Relaxed structures: MoAl12

Films of MoAl12 with (001) faces were cut to different thicknesses. Each has the bulk's composition, and bare surfaces. The in-plane lattice was held at the bulk's, and all atoms relaxed.

The (001) surface of MoAl12 (Im-3), 3.8 Å film, relaxed in PBEsol (GPAW):
13
Lattice="7.5413 0 0 0 7.5413 0 0 0 15.8856" pbc="T T F"
Al 0 1.33 6.575
Al 1.429 3.771 6.59
Al 6.113 3.771 6.59
Al 0 6.211 6.575
Al 2.42 1.489 7.943
Al 5.121 1.489 7.943
Mo 3.771 3.771 7.943
Al 2.42 6.052 7.943
Al 5.121 6.052 7.943
Al 0 1.33 9.31
Al 1.429 3.771 9.295
Al 6.113 3.771 9.295
Al 0 6.211 9.31

The (001) surface of MoAl12 (Im-3), 7.5 Å film, relaxed in PBEsol (GPAW):
26
Lattice="7.5413 0 0 0 7.5413 0 0 0 19.6562" pbc="T T F"
Al 0 1.321 6.724
Al 1.426 3.771 6.679
Al 6.115 3.771 6.679
Al 0 6.22 6.724
Al 2.417 1.449 7.881
Al 5.124 1.449 7.881
Al 2.417 6.092 7.881
Al 5.124 6.092 7.881
Mo 3.771 3.771 7.97
Al 0 1.406 9.439
Al 1.461 3.771 9.416
Al 6.081 3.771 9.416
Al 0 6.135 9.439
Al 2.31 0 10.24
Al 5.231 0 10.24
Al 3.771 2.364 10.217
Al 3.771 5.177 10.217
Mo 0 0 11.687
Al 1.354 2.322 11.775
Al 6.188 2.322 11.775
Al 1.354 5.219 11.775
Al 6.188 5.219 11.775
Al 3.771 2.449 12.932
Al 3.771 5.092 12.932
Al 2.344 0 12.977
Al 5.197 0 12.977

The (001) surface of MoAl12 (Im-3), 11.3 Å film, relaxed in PBEsol (GPAW):
39
Lattice="7.5413 0 0 0 7.5413 0 0 0 23.4268" pbc="T T F"
Al 0 1.312 6.701
Al 1.41 3.771 6.715
Al 6.131 3.771 6.715
Al 0 6.229 6.701
Al 2.41 1.453 7.91
Al 5.132 1.453 7.91
Al 2.41 6.089 7.91
Al 5.132 6.089 7.91
Mo 3.771 3.771 7.992
Al 0 1.418 9.422
Al 1.463 3.771 9.42
Al 6.078 3.771 9.42
Al 0 6.124 9.422
Al 2.322 0 10.292
Al 5.22 0 10.292
Al 3.771 2.364 10.271
Al 3.771 5.177 10.271
Mo 0 0 11.713
Al 1.404 2.311 11.713
Al 6.137 2.311 11.713
Al 1.404 5.231 11.713
Al 6.137 5.231 11.713
Al 2.322 0 13.135
Al 5.22 0 13.135
Al 3.771 2.364 13.156
Al 3.771 5.177 13.156
Al 0 1.418 14.004
Al 1.463 3.771 14.007
Al 6.078 3.771 14.007
Al 0 6.124 14.004
Mo 3.771 3.771 15.435
Al 2.41 1.453 15.517
Al 5.132 1.453 15.517
Al 2.41 6.089 15.517
Al 5.132 6.089 15.517
Al 0 1.312 16.726
Al 1.41 3.771 16.711
Al 6.131 3.771 16.711
Al 0 6.229 16.726
